Relaxed structures: Cu2HgGeS4

In strained Cu2HgGeS4, one Hg atom in 4 was replaced by Al or In. All runs used one cell of 32 atoms, in which the atoms and the lattice normal to the strained plane relaxed.

Cu2HgGeS4 (I-42m), under +1.5% of biaxial strain in the (001) plane, relaxed in PBEsol:
{"group": "I-42m", "cell": {"a": 5.539, "c": 10.242}, "sites": [["Cu", "4d", 0, 0.5, 0.25], ["Ge", "2b", 0, 0, 0.5], ["Hg", "2a", 0, 0, 0], ["S", "8i", 0.2272, 0.2272, 0.3627]]}

Cu2HgGeS4 (I-42m), under +1.5% of biaxial strain in the (001) plane, relaxed in r2SCAN:
{"group": "I-42m", "cell": {"a": 5.539, "c": 10.411}, "sites": [["Cu", "4d", 0, 0.5, 0.25], ["Ge", "2b", 0, 0, 0.5], ["Hg", "2a", 0, 0, 0], ["S", "8i", 0.2249, 0.2249, 0.3648]]}

Al substituting for Hg in Cu2HgGeS4 (I-42m), under +1.5% of biaxial strain in the (001) plane, 1 in 4, relaxed in PBEsol:
{"group": "I-4m2", "cell": {"a": 7.833, "c": 20.376}, "sites": [["Al", "2a", 0, 0, 0], ["Cu", "16j", 0.2437, 0.2457, 0.124], ["Ge", "4e", 0, 0, 0.2547], ["Ge", "4f", 0, 0.5, 0.0015], ["Hg", "2b", 0, 0, 0.5], ["Hg", "2c", 0, 0.5, 0.25], ["Hg", "2d", 0, 0.5, 0.75], ["S", "8i", 0, 0.2246, 0.1846], ["S", "8i", 0, 0.2329, 0.6777], ["S", "8i", 0, 0.2443, 0.9367], ["S", "8i", 0, 0.271, 0.4294]]}

Al substituting for Hg in Cu2HgGeS4 (I-42m), under +1.5% of biaxial strain in the (001) plane, 1 in 4, relaxed in r2SCAN:
{"group": "I-4m2", "cell": {"a": 7.833, "c": 20.733}, "sites": [["Al", "2a", 0, 0, 0], ["Cu", "16j", 0.2432, 0.2453, 0.1241], ["Ge", "4e", 0, 0, 0.2548], ["Ge", "4f", 0, 0.5, 0.0018], ["Hg", "2b", 0, 0, 0.5], ["Hg", "2c", 0, 0.5, 0.25], ["Hg", "2d", 0, 0.5, 0.75], ["S", "8i", 0, 0.2224, 0.1858], ["S", "8i", 0, 0.2307, 0.6787], ["S", "8i", 0, 0.2438, 0.938], ["S", "8i", 0, 0.2732, 0.4302]]}

In substituting for Hg in Cu2HgGeS4 (I-42m), under +1.5% of biaxial strain in the (001) plane, 1 in 4, relaxed in PBEsol:
{"group": "I-4m2", "cell": {"a": 7.833, "c": 20.574}, "sites": [["Cu", "16j", 0.2483, 0.2496, 0.1253], ["Ge", "4e", 0, 0, 0.2511], ["Ge", "4f", 0, 0.5, 0.0017], ["Hg", "2b", 0, 0, 0.5], ["Hg", "2c", 0, 0.5, 0.25], ["Hg", "2d", 0, 0.5, 0.75], ["In", "2a", 0, 0, 0], ["S", "8i", 0, 0.2267, 0.1821], ["S", "8i", 0, 0.229, 0.6806], ["S", "8i", 0, 0.2695, 0.9317], ["S", "8i", 0, 0.2713, 0.4305]]}

In substituting for Hg in Cu2HgGeS4 (I-42m), under +1.5% of biaxial strain in the (001) plane, 1 in 4, relaxed in r2SCAN:
{"group": "I-4m2", "cell": {"a": 7.833, "c": 20.915}, "sites": [["Cu", "16j", 0.2483, 0.2495, 0.1254], ["Ge", "4e", 0, 0, 0.2512], ["Ge", "4f", 0, 0.5, 0.0019], ["Hg", "2b", 0, 0, 0.5], ["Hg", "2c", 0, 0.5, 0.25], ["Hg", "2d", 0, 0.5, 0.75], ["In", "2a", 0, 0, 0], ["S", "8i", 0, 0.2242, 0.1831], ["S", "8i", 0, 0.2266, 0.6816], ["S", "8i", 0, 0.2708, 0.9332], ["S", "8i", 0, 0.2739, 0.4314]]}
